Relaxed structures: Cs2AuH5

In Cs2AuH5, every Cs atom was replaced by Li, Na or K. Each began in the structure of Cs2AuH5, and the atoms and the lattice relaxed within its symmetry.

Cs2AuH5 (I4mm), relaxed in PBEsol+D3 (GPAW):
{"group": "I4mm", "cell": {"a": 6.101, "c": 9.253}, "sites": [["Au", "2a", 0, 0, 0.2372], ["Cs", "4b", 0, 0.5, 0.0005], ["H", "2a", 0, 0, 0.0321], ["H", "8c", 0.1904, 0.1904, 0.2548]]}

Li2AuH5 (I4mm), unstable to distortion according to a learned potential, relaxed in PBEsol (Quantum ESPRESSO):
{"group": "I4mm", "cell": {"a": 4.59, "c": 6.974}, "sites": [["Au", "2a", 0, 0, 0.245], ["H", "2a", 0, 0, 0.986], ["H", "8c", 0.2474, 0.2474, 0.7712], ["Li", "4b", 0, 0.5, 0.4868]]}

Li2AuH5 (I4mm), unstable to distortion according to a learned potential, relaxed in r2SCAN (VASP):
{"group": "I4mm", "cell": {"a": 4.629, "c": 7.093}, "sites": [["Au", "2a", 0, 0, 0.2472], ["H", "2a", 0, 0, 0.9919], ["H", "8c", 0.2483, 0.2483, 0.2709], ["Li", "4b", 0, 0.5, 0.4833]]}

Li2AuH5 (I4mm), unstable to distortion according to a learned potential, relaxed in PBEsol+D3 (GPAW):
{"group": "I4mm", "cell": {"a": 4.513, "c": 6.807}, "sites": [["Au", "2a", 0, 0, 0.2443], ["H", "2a", 0, 0, 0.979], ["H", "8c", 0.2421, 0.2421, 0.771], ["Li", "4b", 0, 0.5, 0.4911]]}

Li2AuH5 (I4mm), unstable to distortion according to a learned potential, relaxed in MS2 (GPAW):
{"group": "I4mm", "cell": {"a": 4.623, "c": 7.149}, "sites": [["Au", "2a", 0, 0, 0.2492], ["H", "2a", 0, 0, 0.9931], ["H", "8c", 0.2493, 0.2493, 0.772], ["Li", "4b", 0, 0.5, 0.4795]]}

Na2AuH5 (I4mm), relaxed in HSE06 (VASP):
{"group": "I4mm", "cell": {"a": 5.085, "c": 7.836}, "sites": [["Au", "2a", 0, 0, 0.2426], ["H", "2a", 0, 0, 0.005], ["H", "8c", 0.2259, 0.2259, 0.2638], ["Na", "4b", 0, 0.5, 0.4933]]}

Na2AuH5 (I4mm), relaxed in PBEsol (Quantum ESPRESSO):
{"group": "I4mm", "cell": {"a": 5.033, "c": 7.746}, "sites": [["Au", "2a", 0, 0, 0.2409], ["H", "2a", 0, 0, 0.0035], ["H", "8c", 0.2301, 0.2301, 0.2635], ["Na", "4b", 0, 0.5, 0.4956]]}

Na2AuH5 (I4mm), relaxed in r2SCAN (VASP):
{"group": "I4mm", "cell": {"a": 5.044, "c": 7.728}, "sites": [["Au", "2a", 0, 0, 0.2427], ["H", "2a", 0, 0, 0.003], ["H", "8c", 0.2282, 0.2282, 0.2633], ["Na", "4b", 0, 0.5, 0.4953]]}

Na2AuH5 (I4mm), relaxed in PBEsol+D3 (GPAW):
{"group": "I4mm", "cell": {"a": 4.931, "c": 7.623}, "sites": [["Au", "2a", 0, 0, 0.2409], ["H", "2a", 0, 0, 0.9988], ["H", "8c", 0.2358, 0.2358, 0.2638], ["Na", "4b", 0, 0.5, 0.4972]]}

Na2AuH5 (I4mm), relaxed in MS2 (GPAW):
{"group": "I4mm", "cell": {"a": 5.036, "c": 7.785}, "sites": [["Au", "2a", 0, 0, 0.2437], ["H", "2a", 0, 0, 0.0031], ["H", "8c", 0.2305, 0.2305, 0.2637], ["Na", "4b", 0, 0.5, 0.4939]]}

K2AuH5 (I4mm), relaxed in HSE06 (VASP):
{"group": "I4mm", "cell": {"a": 5.717, "c": 8.625}, "sites": [["Au", "2a", 0, 0, 0.2402], ["H", "2a", 0, 0, 0.0176], ["H", "8c", 0.2013, 0.2013, 0.2586], ["K", "4b", 0, 0.5, 0.4987]]}

K2AuH5 (I4mm), relaxed in PBEsol (Quantum ESPRESSO):
{"group": "I4mm", "cell": {"a": 5.622, "c": 8.447}, "sites": [["Au", "2a", 0, 0, 0.2386], ["H", "2a", 0, 0, 0.0161], ["H", "8c", 0.2059, 0.2059, 0.2585], ["K", "4b", 0, 0.5, 0.0003]]}

K2AuH5 (I4mm), relaxed in PBEsol+D3 (GPAW):
{"group": "I4mm", "cell": {"a": 5.54, "c": 8.391}, "sites": [["Au", "2a", 0, 0, 0.2389], ["H", "2a", 0, 0, 0.0137], ["H", "8c", 0.2098, 0.2098, 0.2588], ["K", "4b", 0, 0.5, 0.0007]]}

K2AuH5 (I4mm), relaxed in MS2 (GPAW):
{"group": "I4mm", "cell": {"a": 5.668, "c": 8.546}, "sites": [["Au", "2a", 0, 0, 0.241], ["H", "2a", 0, 0, 0.0152], ["H", "8c", 0.2051, 0.2051, 0.2585], ["K", "4b", 0, 0.5, 0.4995]]}
